Relaxed structures: Li2PtO3

A uniaxial stress strained Li2PtO3 along [100]. Positive strain is tensile. The atoms and the rest of the lattice relaxed, so that the only stress is the imposed one.

Li2PtO3 (C2/m), +0.75% uniaxial strain along [100], relaxed in r2SCAN:
{"group": "C2/m", "cell": {"a": 5.234, "b": 8.961, "c": 5.072, "beta": 110.28}, "sites": [["Li", "2a", 0, 0, 0], ["Li", "2d", 0, 0.5, 0.5], ["Li", "4g", 0, 0.3372, 0], ["O", "4i", 0.2326, 0, 0.7355], ["O", "8j", 0.2473, 0.1734, 0.2672], ["Pt", "4h", 0, 0.167, 0.5]]}

Li2PtO3 (C2/m), +0.75% uniaxial strain along [100], relaxed in PBEsol:
{"group": "C2/m", "cell": {"a": 5.237, "b": 8.965, "c": 5.057, "beta": 110.35}, "sites": [["Li", "2a", 0, 0, 0], ["Li", "2d", 0, 0.5, 0.5], ["Li", "4g", 0, 0.3364, 0], ["O", "4i", 0.232, 0, 0.7347], ["O", "8j", 0.2474, 0.1735, 0.268], ["Pt", "4h", 0, 0.167, 0.5]]}

Li2PtO3 (C2/m), +1.5% uniaxial strain along [100], relaxed in r2SCAN:
{"group": "C2/m", "cell": {"a": 5.273, "b": 8.936, "c": 5.075, "beta": 110.6}, "sites": [["Li", "2a", 0, 0, 0], ["Li", "2d", 0, 0.5, 0.5], ["Li", "4g", 0, 0.3371, 0], ["O", "4i", 0.2335, 0, 0.7353], ["O", "8j", 0.2455, 0.1733, 0.2676], ["Pt", "4h", 0, 0.1673, 0.5]]}

Li2PtO3 (C2/m), +1.5% uniaxial strain along [100], relaxed in PBEsol:
{"group": "C2/m", "cell": {"a": 5.276, "b": 8.939, "c": 5.059, "beta": 110.67}, "sites": [["Li", "2a", 0, 0, 0], ["Li", "2d", 0, 0.5, 0.5], ["Li", "4g", 0, 0.3364, 0], ["O", "4i", 0.2329, 0, 0.7345], ["O", "8j", 0.2455, 0.1734, 0.2684], ["Pt", "4h", 0, 0.1673, 0.5]]}

Li2PtO3 (C2/m), +2.25% uniaxial strain along [100], relaxed in r2SCAN:
{"group": "C2/m", "cell": {"a": 5.312, "b": 8.912, "c": 5.079, "beta": 110.93}, "sites": [["Li", "2a", 0, 0, 0], ["Li", "2d", 0, 0.5, 0.5], ["Li", "4g", 0, 0.3371, 0], ["O", "4i", 0.2343, 0, 0.7351], ["O", "8j", 0.2436, 0.1732, 0.268], ["Pt", "4h", 0, 0.1676, 0.5]]}

Li2PtO3 (C2/m), +2.25% uniaxial strain along [100], relaxed in PBEsol:
{"group": "C2/m", "cell": {"a": 5.315, "b": 8.914, "c": 5.063, "beta": 111.01}, "sites": [["Li", "2a", 0, 0, 0], ["Li", "2d", 0, 0.5, 0.5], ["Li", "4g", 0, 0.3363, 0], ["O", "4i", 0.2338, 0, 0.7343], ["O", "8j", 0.2436, 0.1733, 0.2688], ["Pt", "4h", 0, 0.1675, 0.5]]}

Li2PtO3 (C2/m), +2.25% uniaxial strain along [100], other dimensions held, relaxed in r2SCAN:
{"group": "C2/m", "cell": {"a": 5.312, "b": 8.986, "c": 5.084, "beta": 110.41}, "sites": [["Li", "2a", 0, 0, 0], ["Li", "2d", 0, 0.5, 0.5], ["Li", "4g", 0, 0.3362, 0], ["O", "4i", 0.231, 0, 0.7335], ["O", "8j", 0.2462, 0.1738, 0.2691], ["Pt", "4h", 0, 0.1673, 0.5]]}

Li2PtO3 (C2/m), +2.25% uniaxial strain along [100], other dimensions held, relaxed in PBEsol:
{"group": "C2/m", "cell": {"a": 5.315, "b": 8.991, "c": 5.069, "beta": 110.48}, "sites": [["Li", "2a", 0, 0, 0], ["Li", "2d", 0, 0.5, 0.5], ["Li", "4g", 0, 0.3354, 0], ["O", "4i", 0.2304, 0, 0.7326], ["O", "8j", 0.2463, 0.1739, 0.2701], ["Pt", "4h", 0, 0.1673, 0.5]]}
